Relaxed structures: Sc2GeTe

The crystal structure of Sc2GeTe was changed from P63/mmc to R-3m or R3m. The composition was held, and the atoms and the lattice relaxed within each structure's symmetry.

Sc2GeTe (P63/mmc), relaxed in SG4 (VASP):
{"group": "P6_3/mmc", "cell": {"a": 3.956, "c": 13.236}, "sites": [["Ge", "2a", 0, 0, 0], ["Sc", "4f", "1/3", "2/3", 0.6093], ["Te", "2c", "1/3", "2/3", 0.25]]}

Sc2GeTe (P63/mmc), relaxed in LDA (GPAW):
{"group": "P6_3/mmc", "cell": {"a": 3.91, "c": 13.101}, "sites": [["Ge", "2a", 0, 0, 0], ["Sc", "4f", "1/3", "2/3", 0.6096], ["Te", "2c", "1/3", "2/3", 0.25]]}

Sc2GeTe (P63/mmc), relaxed in revTPSS (VASP):
{"group": "P6_3/mmc", "cell": {"a": 3.964, "c": 13.265}, "sites": [["Ge", "2a", 0, 0, 0], ["Sc", "4f", "1/3", "2/3", 0.6086], ["Te", "2c", "1/3", "2/3", 0.25]]}

Sc2GeTe (R-3m), relaxed in revTPSS (VASP):
{"group": "R-3m", "cell": {"a": 3.96, "c": 19.905}, "sites": [["Ge", "3a", 0, 0, 0], ["Sc", "6c", 0, 0, 0.2605], ["Te", "3b", 0, 0, 0.5]]}

Sc2GeTe (R3m), relaxed in SG4 (VASP):
{"group": "R3m", "cell": {"a": 3.957, "c": 20.053}, "sites": [["Ge", "3a", 0, 0, 0.5926], ["Sc", "3a", 0, 0, 0.0005], ["Sc", "3a", 0, 0, 0.1899], ["Te", "3a", 0, 0, 0.763]]}

Sc2GeTe (R3m), relaxed in LDA (GPAW):
{"group": "R3m", "cell": {"a": 3.913, "c": 19.815}, "sites": [["Ge", "3a", 0, 0, 0.5926], ["Sc", "3a", 0, 0, 0.0007], ["Sc", "3a", 0, 0, 0.1897], ["Te", "3a", 0, 0, 0.763]]}

Sc2GeTe (R3m), relaxed in revTPSS (VASP):
{"group": "R3m", "cell": {"a": 3.957, "c": 20.164}, "sites": [["Ge", "3a", 0, 0, 0.4074], ["Sc", "3a", 0, 0, 0.8098], ["Sc", "3a", 0, 0, 0.9998], ["Te", "3a", 0, 0, 0.237]]}
